Relaxed structures: Sr8RuIr3

A uniaxial stress strained Sr8RuIr3 along [111]. Positive strain is tensile. The atoms and the rest of the lattice relaxed, so that the only stress is the imposed one.

Sr8RuIr3 (Pm-3m), relaxed in rVV10 (Quantum ESPRESSO):
{"group": "Pm-3m", "cell": {"a": 7.277}, "sites": [["Ir", "3c", 0, 0.5, 0.5], ["Ru", "1a", 0, 0, 0], ["Sr", "8g", 0.2506, 0.2506, 0.2506]]}

Sr8RuIr3 (Pm-3m), relaxed in LAK (VASP):
{"group": "Pm-3m", "cell": {"a": 7.355}, "sites": [["Ir", "3c", 0, 0.5, 0.5], ["Ru", "1a", 0, 0, 0], ["Sr", "8g", 0.2511, 0.2511, 0.2511]]}

Sr8RuIr3 (Pm-3m), relaxed in TM (VASP):
{"group": "Pm-3m", "cell": {"a": 7.204}, "sites": [["Ir", "3c", 0, 0.5, 0.5], ["Ru", "1a", 0, 0, 0], ["Sr", "8g", 0.2509, 0.2509, 0.2509]]}

Sr8RuIr3 (Pm-3m), relaxed in HISS (our DFT code):
{"group": "Pm-3m", "cell": {"a": 7.244}, "sites": [["Ir", "3c", 0, 0.5, 0.5], ["Ru", "1a", 0, 0, 0], ["Sr", "8g", 0.2501, 0.2501, 0.2501]]}

Sr8RuIr3 (Pm-3m), relaxed in LDA (SIESTA):
{"group": "Pm-3m", "cell": {"a": 7.001}, "sites": [["Ir", "3c", 0, 0.5, 0.5], ["Ru", "1a", 0, 0, 0], ["Sr", "8g", 0.2498, 0.2498, 0.2498]]}

Sr8RuIr3 (Pm-3m), -1% uniaxial strain along [111], relaxed in r2SCAN (our DFT code):
{"group": "R-3m", "cell": {"a": 10.254, "c": 12.382}, "sites": [["Ir", "9e", 0, 0.5, 0], ["Ru", "3a", 0, 0, 0], ["Sr", "6c", 0, 0, 0.2505], ["Sr", "18h", 0.0012, 0.5006, 0.2503]]}

Sr8RuIr3 (Pm-3m), -1% uniaxial strain along [111], relaxed in PBEsol (our DFT code):
{"group": "R-3m", "cell": {"a": 10.125, "c": 12.226}, "sites": [["Ir", "9e", 0, 0.5, 0], ["Ru", "3a", 0, 0, 0], ["Sr", "6c", 0, 0, 0.2506], ["Sr", "18h", 0.0011, 0.5005, 0.2504]]}

Sr8RuIr3 (Pm-3m), -1% uniaxial strain along [111], relaxed in TM (VASP):
{"group": "R-3m", "cell": {"a": 10.23, "c": 12.352}, "sites": [["Ir", "9e", 0, 0.5, 0], ["Ru", "3a", 0, 0, 0], ["Sr", "6c", 0, 0, 0.251], ["Sr", "18h", 0.0015, 0.5007, 0.2504]]}

Sr8RuIr3 (Pm-3m), -1% uniaxial strain along [111], relaxed in HSE06 (our DFT code):
{"group": "R-3m", "cell": {"a": 10.288, "c": 12.42}, "sites": [["Ir", "9e", 0, 0.5, 0], ["Ru", "3a", 0, 0, 0], ["Sr", "6c", 0, 0, 0.2499], ["Sr", "18h", 0.0008, 0.5004, 0.2505]]}

Sr8RuIr3 (Pm-3m), -1% uniaxial strain along [111], relaxed in HISS (our DFT code):
{"group": "R-3m", "cell": {"a": 10.29, "c": 12.422}, "sites": [["Ir", "9e", 0, 0.5, 0], ["Ru", "3a", 0, 0, 0], ["Sr", "6c", 0, 0, 0.2496], ["Sr", "18h", 0.0005, 0.5003, 0.2505]]}

Sr8RuIr3 (Pm-3m), -1% uniaxial strain along [111], relaxed in LDA (SIESTA):
{"group": "R-3m", "cell": {"a": 9.946, "c": 12.004}, "sites": [["Ir", "9e", 0, 0.5, 0], ["Ru", "3a", 0, 0, 0], ["Sr", "6c", 0, 0, 0.25], ["Sr", "18h", 0, 0.5, 0.7491]]}

Sr8RuIr3 (Pm-3m), +1% uniaxial strain along [111], relaxed in r2SCAN (our DFT code):
{"group": "R-3m", "cell": {"a": 10.17, "c": 12.632}, "sites": [["Ir", "9e", 0, 0.5, 0], ["Ru", "3a", 0, 0, 0], ["Sr", "6c", 0, 0, 0.2508], ["Sr", "18h", 0.0005, 0.5003, 0.2493]]}

Sr8RuIr3 (Pm-3m), +1% uniaxial strain along [111], relaxed in PBEsol (our DFT code):
{"group": "R-3m", "cell": {"a": 10.042, "c": 12.473}, "sites": [["Ir", "9e", 0, 0.5, 0], ["Ru", "3a", 0, 0, 0], ["Sr", "6c", 0, 0, 0.2507], ["Sr", "18h", 0.0005, 0.5003, 0.2493]]}

Sr8RuIr3 (Pm-3m), +1% uniaxial strain along [111], relaxed in TM (VASP):
{"group": "R-3m", "cell": {"a": 10.146, "c": 12.602}, "sites": [["Ir", "9e", 0, 0.5, 0], ["Ru", "3a", 0, 0, 0], ["Sr", "6c", 0, 0, 0.2509], ["Sr", "18h", 0.0009, 0.5005, 0.2491]]}

Sr8RuIr3 (Pm-3m), +1% uniaxial strain along [111], relaxed in HSE06 (our DFT code):
{"group": "R-3m", "cell": {"a": 10.2, "c": 12.671}, "sites": [["Ir", "9e", 0, 0.5, 0], ["Ru", "3a", 0, 0, 0], ["Sr", "6c", 0, 0, 0.2507], ["Sr", "18h", 0.0001, 0.5, 0.7506]]}

Sr8RuIr3 (Pm-3m), +1% uniaxial strain along [111], relaxed in HISS (our DFT code):
{"group": "R-3m", "cell": {"a": 10.202, "c": 12.673}, "sites": [["Ir", "9e", 0, 0.5, 0], ["Ru", "3a", 0, 0, 0], ["Sr", "6c", 0, 0, 0.2506], ["Sr", "18h", 0.0004, 0.5002, 0.7505]]}

Sr8RuIr3 (Pm-3m), +1% uniaxial strain along [111], relaxed in LDA (SIESTA):
{"group": "R-3m", "cell": {"a": 9.858, "c": 12.247}, "sites": [["Ir", "9e", 0, 0.5, 0], ["Ru", "3a", 0, 0, 0], ["Sr", "6c", 0, 0, 0.2495], ["Sr", "18h", 0.0004, 0.5002, 0.7505]]}

Sr8RuIr3 (Pm-3m), +2% uniaxial strain along [111], relaxed in r2SCAN (our DFT code):
{"group": "R-3m", "cell": {"a": 10.129, "c": 12.757}, "sites": [["Ir", "9e", 0, 0.5, 0], ["Ru", "3a", 0, 0, 0], ["Sr", "6c", 0, 0, 0.2511], ["Sr", "18h", 0.0002, 0.5001, 0.2489]]}

Sr8RuIr3 (Pm-3m), +2% uniaxial strain along [111], relaxed in PBEsol (our DFT code):
{"group": "R-3m", "cell": {"a": 10.001, "c": 12.596}, "sites": [["Ir", "9e", 0, 0.5, 0], ["Ru", "3a", 0, 0, 0], ["Sr", "6c", 0, 0, 0.2508], ["Sr", "18h", 0.0002, 0.5001, 0.2488]]}

Sr8RuIr3 (Pm-3m), +2% uniaxial strain along [111], relaxed in rVV10 (Quantum ESPRESSO):
{"group": "R-3m", "cell": {"a": 10.209, "c": 12.856}, "sites": [["Ir", "9e", 0, 0.5, 0], ["Ru", "3a", 0, 0, 0], ["Sr", "6c", 0, 0, 0.2505], ["Sr", "18h", 0.0002, 0.5001, 0.2489]]}

Sr8RuIr3 (Pm-3m), +2% uniaxial strain along [111], relaxed in LAK (VASP):
{"group": "R-3m", "cell": {"a": 10.319, "c": 12.995}, "sites": [["Ir", "9e", 0, 0.5, 0], ["Ru", "3a", 0, 0, 0], ["Sr", "6c", 0, 0, 0.2514], ["Sr", "18h", 0.001, 0.5005, 0.2488]]}

Sr8RuIr3 (Pm-3m), +2% uniaxial strain along [111], relaxed in TM (VASP):
{"group": "R-3m", "cell": {"a": 10.105, "c": 12.727}, "sites": [["Ir", "9e", 0, 0.5, 0], ["Ru", "3a", 0, 0, 0], ["Sr", "6c", 0, 0, 0.2508], ["Sr", "18h", 0.0007, 0.5003, 0.2486]]}

Sr8RuIr3 (Pm-3m), +2% uniaxial strain along [111], relaxed in HSE06 (our DFT code):
{"group": "R-3m", "cell": {"a": 10.157, "c": 12.797}, "sites": [["Ir", "9e", 0, 0.5, 0], ["Ru", "3a", 0, 0, 0], ["Sr", "6c", 0, 0, 0.2511], ["Sr", "18h", 0.0006, 0.5003, 0.751]]}

Sr8RuIr3 (Pm-3m), +2% uniaxial strain along [111], relaxed in HISS (our DFT code):
{"group": "R-3m", "cell": {"a": 10.159, "c": 12.799}, "sites": [["Ir", "9e", 0, 0.5, 0], ["Ru", "3a", 0, 0, 0], ["Sr", "6c", 0, 0, 0.2512], ["Sr", "18h", 0.001, 0.5005, 0.7509]]}

Sr8RuIr3 (Pm-3m), +2% uniaxial strain along [111], relaxed in LDA (SIESTA):
{"group": "R-3m", "cell": {"a": 9.816, "c": 12.368}, "sites": [["Ir", "9e", 0, 0.5, 0], ["Ru", "3a", 0, 0, 0], ["Sr", "6c", 0, 0, 0.2493], ["Sr", "18h", 0.0006, 0.5003, 0.7511]]}

Sr8RuIr3 (Pm-3m), +2% uniaxial strain along [111], other dimensions held, relaxed in r2SCAN (our DFT code):
{"group": "R-3m", "cell": {"a": 10.212, "c": 12.757}, "sites": [["Ir", "9e", 0, 0.5, 0], ["Ru", "3a", 0, 0, 0], ["Sr", "6c", 0, 0, 0.251], ["Sr", "18h", 0.0005, 0.5003, 0.2492]]}

Sr8RuIr3 (Pm-3m), +2% uniaxial strain along [111], other dimensions held, relaxed in PBEsol (our DFT code):
{"group": "R-3m", "cell": {"a": 10.083, "c": 12.596}, "sites": [["Ir", "9e", 0, 0.5, 0], ["Ru", "3a", 0, 0, 0], ["Sr", "6c", 0, 0, 0.2509], ["Sr", "18h", 0.0005, 0.5003, 0.2491]]}

Sr8RuIr3 (Pm-3m), +2% uniaxial strain along [111], other dimensions held, relaxed in TM (VASP):
{"group": "R-3m", "cell": {"a": 10.187, "c": 12.727}, "sites": [["Ir", "9e", 0, 0.5, 0], ["Ru", "3a", 0, 0, 0], ["Sr", "6c", 0, 0, 0.251], ["Sr", "18h", 0.0009, 0.5005, 0.2489]]}

Sr8RuIr3 (Pm-3m), +2% uniaxial strain along [111], other dimensions held, relaxed in HSE06 (our DFT code):
{"group": "R-3m", "cell": {"a": 10.244, "c": 12.797}, "sites": [["Ir", "9e", 0, 0.5, 0], ["Ru", "3a", 0, 0, 0], ["Sr", "6c", 0, 0, 0.251], ["Sr", "18h", 0.0002, 0.5001, 0.7507]]}

Sr8RuIr3 (Pm-3m), +2% uniaxial strain along [111], other dimensions held, relaxed in HISS (our DFT code):
{"group": "R-3m", "cell": {"a": 10.245, "c": 12.799}, "sites": [["Ir", "9e", 0, 0.5, 0], ["Ru", "3a", 0, 0, 0], ["Sr", "6c", 0, 0, 0.2509], ["Sr", "18h", 0.0006, 0.5003, 0.7506]]}

Sr8RuIr3 (Pm-3m), +2% uniaxial strain along [111], other dimensions held, relaxed in LDA (SIESTA):
{"group": "R-3m", "cell": {"a": 9.901, "c": 12.368}, "sites": [["Ir", "9e", 0, 0.5, 0], ["Ru", "3a", 0, 0, 0], ["Sr", "6c", 0, 0, 0.2497], ["Sr", "18h", 0.0005, 0.5003, 0.7508]]}
